Relaxed structures: ZnSiO3

In ZnSiO3, one Si atom in 8 was replaced by Cu, Te or Au. All runs used one cell of 40 atoms, in which the atoms and the lattice relaxed.

Cu substituting for Si in ZnSiO3 (R-3), 1 in 8, spin-polarized, relaxed in r2SCAN:
{"group": "R3", "cell": {"a": 9.557, "c": 13.748}, "sites": [["Cu", "3a", 0, 0, 0.6579], ["O", "9b", 0.0042, 0.3125, 0.0714], ["O", "9b", 0.006, 0.8155, 0.0729], ["O", "9b", 0.0218, 0.8493, 0.7413], ["O", "9b", 0.0236, 0.6684, 0.5958], ["O", "9b", 0.031, 0.1879, 0.5896], ["O", "9b", 0.1505, 0.4805, 0.5955], ["O", "9b", 0.1617, 0.0192, 0.2619], ["O", "9b", 0.1714, 0.1455, 0.4059], ["Si", "3a", 0, 0, 0.3404], ["Si", "9b", 0, 0.499, 0.6607], ["Si", "9b", 0.1679, 0.8306, 0.673], ["Zn", "3a", 0, 0, 0.1324], ["Zn", "3a", 0, 0, 0.8627], ["Zn", "9b", 0.0021, 0.5038, 0.8694], ["Zn", "9b", 0.0037, 0.4996, 0.1316]]}

Cu substituting for Si in ZnSiO3 (R-3), 1 in 8, spin-polarized, relaxed in PBEsol:
{"group": "R3", "cell": {"a": 9.576, "c": 13.734}, "sites": [["Cu", "3a", 0, 0, 0.6577], ["O", "9b", 0.0042, 0.3126, 0.0718], ["O", "9b", 0.0062, 0.8156, 0.0733], ["O", "9b", 0.0216, 0.8495, 0.7417], ["O", "9b", 0.0236, 0.6685, 0.5954], ["O", "9b", 0.0312, 0.1881, 0.5891], ["O", "9b", 0.1506, 0.4804, 0.5952], ["O", "9b", 0.1615, 0.0191, 0.2615], ["O", "9b", 0.1716, 0.1455, 0.4063], ["Si", "3a", 0, 0, 0.3402], ["Si", "9b", 0, 0.4989, 0.6609], ["Si", "9b", 0.1677, 0.8306, 0.6729], ["Zn", "3a", 0, 0, 0.1319], ["Zn", "3a", 0, 0, 0.8627], ["Zn", "9b", 0.0019, 0.5036, 0.8701], ["Zn", "9b", 0.0037, 0.4997, 0.131]]}

Cu substituting for Si in ZnSiO3 (R-3), 1 in 8, spin-polarized, relaxed in r2SCAN+D3(BJ)-ATM:
{"group": "R3", "cell": {"a": 9.541, "c": 13.707}, "sites": [["Cu", "3a", 0, 0, 0.6579], ["O", "9b", 0.0042, 0.3125, 0.0716], ["O", "9b", 0.006, 0.8155, 0.073], ["O", "9b", 0.0218, 0.8493, 0.7415], ["O", "9b", 0.0236, 0.6685, 0.5956], ["O", "9b", 0.0308, 0.1878, 0.5895], ["O", "9b", 0.1505, 0.4805, 0.5953], ["O", "9b", 0.1617, 0.0192, 0.2617], ["O", "9b", 0.1714, 0.1456, 0.4061], ["Si", "3a", 0, 0, 0.3404], ["Si", "9b", 0, 0.4991, 0.6606], ["Si", "9b", 0.1679, 0.8307, 0.673], ["Zn", "3a", 0, 0, 0.1327], ["Zn", "3a", 0, 0, 0.8625], ["Zn", "9b", 0.002, 0.5037, 0.869], ["Zn", "9b", 0.0035, 0.4995, 0.1319]]}

Cu substituting for Si in ZnSiO3 (R-3), 1 in 8, spin-polarized, relaxed in HSE06:
{"group": "R3", "cell": {"a": 9.55, "c": 13.793}, "sites": [["Cu", "3a", 0, 0, 0.6584], ["O", "9b", 0.0043, 0.3124, 0.0711], ["O", "9b", 0.0059, 0.8151, 0.0725], ["O", "9b", 0.0221, 0.8499, 0.7405], ["O", "9b", 0.0241, 0.6687, 0.596], ["O", "9b", 0.0307, 0.1874, 0.5903], ["O", "9b", 0.15, 0.4801, 0.5959], ["O", "9b", 0.1617, 0.0197, 0.2622], ["O", "9b", 0.1714, 0.1454, 0.4055], ["Si", "3a", 0, 0, 0.3399], ["Si", "9b", 0, 0.4992, 0.661], ["Si", "9b", 0.1682, 0.8308, 0.6726], ["Zn", "3a", 0, 0, 0.1316], ["Zn", "3a", 0, 0, 0.864], ["Zn", "9b", 0.0027, 0.5041, 0.8696], ["Zn", "9b", 0.0039, 0.4997, 0.1315]]}

Te substituting for Si in ZnSiO3 (R-3), 1 in 8, relaxed in r2SCAN:
{"group": "R3", "cell": {"a": 9.72, "c": 13.782}, "sites": [["O", "9b", 0.0045, 0.8126, 0.0778], ["O", "9b", 0.0073, 0.1756, 0.936], ["O", "9b", 0.0076, 0.3118, 0.0725], ["O", "9b", 0.0259, 0.671, 0.5984], ["O", "9b", 0.029, 0.8543, 0.7373], ["O", "9b", 0.0337, 0.2217, 0.5839], ["O", "9b", 0.1623, 0.025, 0.2638], ["O", "9b", 0.1702, 0.147, 0.4074], ["Si", "3a", 0, 0, 0.3414], ["Si", "9b", 0.1641, 0.8307, 0.9961], ["Si", "9b", 0.1708, 0.3503, 0.6723], ["Te", "3a", 0, 0, 0.6386], ["Zn", "3a", 0, 0, 0.128], ["Zn", "3a", 0, 0, 0.8642], ["Zn", "9b", 0, 0.4975, 0.1272], ["Zn", "9b", 0.0167, 0.513, 0.8699]]}

Te substituting for Si in ZnSiO3 (R-3), 1 in 8, relaxed in PBEsol:
{"group": "R3", "cell": {"a": 9.734, "c": 13.789}, "sites": [["O", "9b", 0.0058, 0.8137, 0.0781], ["O", "9b", 0.0063, 0.1757, 0.9356], ["O", "9b", 0.0067, 0.3123, 0.0724], ["O", "9b", 0.0254, 0.6704, 0.5984], ["O", "9b", 0.0293, 0.8531, 0.7389], ["O", "9b", 0.0348, 0.2202, 0.5824], ["O", "9b", 0.1619, 0.0241, 0.2635], ["O", "9b", 0.1705, 0.1463, 0.4077], ["Si", "3a", 0, 0, 0.3412], ["Si", "9b", 0.165, 0.8316, 0.9963], ["Si", "9b", 0.1716, 0.3499, 0.6724], ["Te", "3a", 0, 0, 0.6394], ["Zn", "3a", 0, 0, 0.1278], ["Zn", "3a", 0, 0, 0.8648], ["Zn", "9b", 0.0002, 0.4983, 0.1262], ["Zn", "9b", 0.016, 0.5129, 0.8704]]}

Te substituting for Si in ZnSiO3 (R-3), 1 in 8, relaxed in r2SCAN+D3(BJ)-ATM:
{"group": "R3", "cell": {"a": 9.704, "c": 13.727}, "sites": [["O", "9b", 0.0044, 0.8125, 0.0779], ["O", "9b", 0.0073, 0.1756, 0.9357], ["O", "9b", 0.0078, 0.3118, 0.0729], ["O", "9b", 0.0261, 0.6713, 0.598], ["O", "9b", 0.0291, 0.8547, 0.7374], ["O", "9b", 0.0332, 0.2218, 0.5841], ["O", "9b", 0.1623, 0.0252, 0.2637], ["O", "9b", 0.1702, 0.1472, 0.4078], ["Si", "3a", 0, 0, 0.3417], ["Si", "9b", 0.0001, 0.5028, 0.6626], ["Si", "9b", 0.1706, 0.3502, 0.6725], ["Te", "3a", 0, 0, 0.6377], ["Zn", "3a", 0, 0, 0.1285], ["Zn", "3a", 0, 0, 0.8634], ["Zn", "9b", 0.0167, 0.5131, 0.8696], ["Zn", "9b", 0.1645, 0.3341, 0.4608]]}

Te substituting for Si in ZnSiO3 (R-3), 1 in 8, relaxed in HSE06:
{"group": "R3", "cell": {"a": 9.712, "c": 13.844}, "sites": [["O", "9b", 0.0044, 0.812, 0.0773], ["O", "9b", 0.0075, 0.3116, 0.072], ["O", "9b", 0.0076, 0.176, 0.9365], ["O", "9b", 0.026, 0.6711, 0.5988], ["O", "9b", 0.0287, 0.8547, 0.7368], ["O", "9b", 0.034, 0.2214, 0.5843], ["O", "9b", 0.1624, 0.0255, 0.2641], ["O", "9b", 0.1701, 0.1466, 0.4067], ["Si", "3a", 0, 0, 0.3407], ["Si", "9b", 0.164, 0.8305, 0.9964], ["Si", "9b", 0.1706, 0.3502, 0.6717], ["Te", "3a", 0, 0, 0.6411], ["Zn", "3a", 0, 0, 0.1262], ["Zn", "3a", 0, 0, 0.8658], ["Zn", "9b", 0.0019, 0.498, 0.1273], ["Zn", "9b", 0.017, 0.5128, 0.8702]]}

Au substituting for Si in ZnSiO3 (R-3), 1 in 8, spin-polarized, relaxed in r2SCAN:
40
Lattice="4.8787 -2.7714 4.6319 0.0265 5.5745 4.6234 -4.802 -2.7577 4.56" pbc="T T T"
Zn 0.024 0.007 1.822
O 0.915 -1.17 3.629
O -1.423 -0.147 3.62
O 0.604 1.369 3.618
Si -2.383 -1.358 4.513
Si 2.443 -1.389 4.525
Si 0.032 2.804 4.543
Si 0.043 0.025 4.702
O -3.286 -0.189 5.545
O -2.982 -2.7 5.601
O 1.878 -2.719 5.598
O 3.913 -1.254 5.639
O -0.922 -1.175 5.609
O 1.573 -0.194 5.595
O -0.515 1.448 5.615
O 1.498 2.974 5.595
O -0.804 4.004 5.643
Zn -2.354 1.361 6.343
Zn 0.057 -2.721 6.352
Zn 2.385 1.42 6.43
Zn -2.391 -1.429 7.389
Zn 2.597 -1.359 7.398
Zn 0 2.87 7.409
O -1.813 0.341 8.016
O 0.748 -1.63 8.088
O 1.167 1.407 8.147
O 0.954 -4.013 8.249
O -1.399 -2.953 8.192
O -3.942 1.338 8.242
O 3.376 0.216 8.311
O -1.771 2.822 8.258
O 3.132 2.787 8.275
Au 0.064 -0.019 9.03
Si -2.445 1.475 9.24
Si 0.076 -2.864 9.267
Si 2.569 1.448 9.365
O -0.593 -1.5 10.2
O -0.916 1.308 10.195
O 1.749 0.28 10.395
Zn 0.107 0.07 11.965

Au substituting for Si in ZnSiO3 (R-3), 1 in 8, spin-polarized, relaxed in PBEsol:
40
Lattice="4.8886 -2.7738 4.6292 0.0293 5.5882 4.623 -4.8056 -2.7598 4.5511" pbc="T T T"
Zn 0.022 0.007 1.812
O 0.917 -1.169 3.621
O -1.419 -0.144 3.609
O 0.609 1.374 3.609
Si -2.383 -1.357 4.51
Si 2.449 -1.389 4.525
Si 0.035 2.811 4.542
Si 0.046 0.028 4.695
O -3.286 -0.184 5.543
O -2.983 -2.701 5.598
O 1.881 -2.722 5.599
O 3.918 -1.252 5.641
O -0.923 -1.175 5.608
O 1.579 -0.193 5.595
O -0.512 1.454 5.615
O 1.504 2.981 5.599
O -0.802 4.012 5.645
Zn 0.056 -2.723 6.338
Zn -2.352 1.368 6.329
Zn 2.391 1.421 6.418
Zn -2.387 -1.426 7.388
Zn 2.606 -1.355 7.402
Zn 0.008 2.882 7.412
O -1.805 0.348 8.003
O 0.753 -1.623 8.075
O 1.174 1.413 8.137
O 0.961 -4.011 8.235
O -1.393 -2.952 8.175
O -3.938 1.347 8.228
O -1.765 2.833 8.247
O 3.386 0.222 8.301
O 3.142 2.796 8.267
Au 0.069 -0.012 9.022
Si -2.44 1.484 9.231
Si 0.082 -2.858 9.255
Si 2.574 1.455 9.358
O -0.59 -1.492 10.193
O -0.907 1.314 10.19
O 1.752 0.283 10.395
Zn 0.116 0.081 11.958

Au substituting for Si in ZnSiO3 (R-3), 1 in 8, spin-polarized, relaxed in r2SCAN+D3(BJ)-ATM:
40
Lattice="4.8675 -2.766 4.6133 0.0242 5.5652 4.608 -4.7975 -2.7536 4.5478" pbc="T T T"
Zn 0.024 0.006 1.821
O 0.91 -1.167 3.614
O -1.424 -0.147 3.607
O 0.599 1.367 3.603
Si -2.381 -1.356 4.498
Si 2.436 -1.385 4.507
Si 0.029 2.799 4.525
Si 0.039 0.025 4.688
O -3.283 -0.191 5.532
O -2.981 -2.696 5.586
O 1.873 -2.713 5.58
O 3.905 -1.252 5.618
O -0.922 -1.174 5.594
O 1.569 -0.193 5.579
O -0.518 1.446 5.6
O 1.493 2.969 5.578
O -0.804 3.998 5.626
Zn 0.054 -2.719 6.335
Zn -2.355 1.36 6.325
Zn 2.381 1.419 6.411
Zn -2.393 -1.426 7.361
Zn 2.585 -1.356 7.365
Zn -0.005 2.865 7.38
O -1.816 0.339 7.991
O 0.742 -1.627 8.06
O 1.158 1.406 8.119
O 0.946 -4.006 8.216
O -1.403 -2.947 8.163
O -3.942 1.335 8.213
O -1.772 2.816 8.23
O 3.121 2.783 8.241
O 3.363 0.217 8.277
Au 0.058 -0.019 9
Si 0.07 -2.86 9.237
Si -2.448 1.472 9.212
Si 2.558 1.447 9.333
O -0.597 -1.498 10.17
O -0.92 1.304 10.166
O 1.741 0.282 10.362
Zn 0.097 0.07 11.917

Au substituting for Si in ZnSiO3 (R-3), 1 in 8, spin-polarized, relaxed in HSE06:
40
Lattice="4.8707 -2.7649 4.6465 0.0259 5.57 4.6437 -4.7972 -2.7524 4.5769" pbc="T T T"
Zn 0.023 0.006 1.815
O 0.915 -1.163 3.645
O -1.421 -0.148 3.636
O 0.599 1.371 3.636
Si -2.38 -1.355 4.533
Si 2.44 -1.383 4.546
Si 0.03 2.802 4.565
Si 0.041 0.027 4.71
O -2.977 -2.696 5.613
O 1.875 -2.713 5.612
O -0.922 -1.171 5.62
O -3.283 -0.189 5.561
O 1.569 -0.192 5.607
O -0.514 1.446 5.628
O 1.495 2.974 5.613
O 3.906 -1.244 5.652
O -0.806 3.998 5.661
Zn 0.056 -2.712 6.373
Zn -2.346 1.356 6.37
Zn 2.375 1.419 6.452
Zn -2.395 -1.422 7.418
Zn 2.592 -1.356 7.428
Zn 0 2.874 7.444
O 0.742 -1.603 8.134
O -1.798 0.341 8.057
O -1.396 -2.946 8.224
O 1.152 1.398 8.192
O 0.953 -3.994 8.279
O 3.369 0.225 8.343
O -3.935 1.334 8.28
O -1.773 2.822 8.294
O 3.12 2.789 8.313
Au 0.063 -0.013 9.08
Si 0.073 -2.85 9.295
Si -2.442 1.475 9.272
Si 2.56 1.451 9.394
O -0.595 -1.484 10.222
O -0.911 1.303 10.222
O 1.739 0.282 10.421
Zn 0.103 0.077 12.041
